Tetragonal InGa2TiP4 from first principles

InGa2TiP4 was modelled from InGa2AlSb4 (P-42m; itself made from InGaSb2 by substitution) by replacing Sb by P, then replacing Al by Ti.

We optimised the atoms and lattice with plane-wave r2SCAN in VASP, keeping the symmetry. For comparison we relaxed it with PBEsol (VASP) and the machine-learned potential PET-OMat-S.

Computing times, on virtual CPUs of a shared Intel Xeon server
Method | k-points | One run
r2SCAN (VASP) | 7×7×7 | not given
PBEsol (VASP) | 7×7×7 | not given
HLE17 (VASP) | 7×7×7 | not given
HSE06 (VASP) | 6×6×6 | not given
PET-OMat-S | n/a | under 1 s on 1 CPU
PBEsol+DMFT (w2dynamics) | 6×6×6 | 5.5 min on 8 CPUs
One run is the wall time to compute the 8-atom cell from scratch, at fixed geometry with those k-points, plus any analysis of its bands, orbitals and charges, which differs between methods. HSE06 (VASP) takes its exact exchange from every second k-point along each axis. DMFT's k-points and times are for primitive cells, which can have fewer atoms, and one run covers its bands and all the iterations of its loop.

r2SCAN tends to overstate a metal's moments. The formation energy's elemental references include orthorhombic P. The density of states is a broadened average over interpolated bands, and can be 20% or more from the value at the Fermi level itself. Bulk InGa2TiP4 was computed with parallel spins. At its relaxed geometry under PBEsol, one antiparallel start ends within 15 meV per magnetic atom, so the true order is left open. That test may not hold for r2SCAN, which finds much larger moments.

Tetragonal, P-42m (No. 111), with a = 5.521 Å, c = 5.818 Å
Ti 1c (0, 0, 1/2)
Ga 2e (0, 1/2, 0)
In 1b (1/2, 1/2, 1/2)
P 4n (0.241, 0.759, 0.233)

Property | r2SCAN | PBEsol | PET-OMat-S
Formation energy (eV/atom) | −0.443 | −0.288 | −0.326
Spin moment per atom (μB) | 0.12 | 0.10 | n/a
Volume per atom (Å³) | 22.17 | 21.79 | 22.69
Bulk modulus (GPa) | n/a | n/a | 66
Density of states at E_F (states/eV per atom) | 0.18 | 0.42 | n/a

It has no band gap in r2SCAN, and the states at the Fermi level are mainly Ti d. Dynamical mean-field theory (PBEsol+DMFT in w2dynamics; U = 3.7 eV and J = 0.57 eV on Ti d; a static U of 2 eV on P p) describes the paramagnet at 600 K. Such results depend on U and J, and some true Mott insulators stay metals. The paramagnet is a metal whose quasiparticles are damped, so its mass enhancement is rough. It has a mass enhancement of 1.9 and unscreened d moments of up to 0.8 μB.

At 0 K, PET-OMat-S finds no imaginary vibration in a supercell of 64 atoms.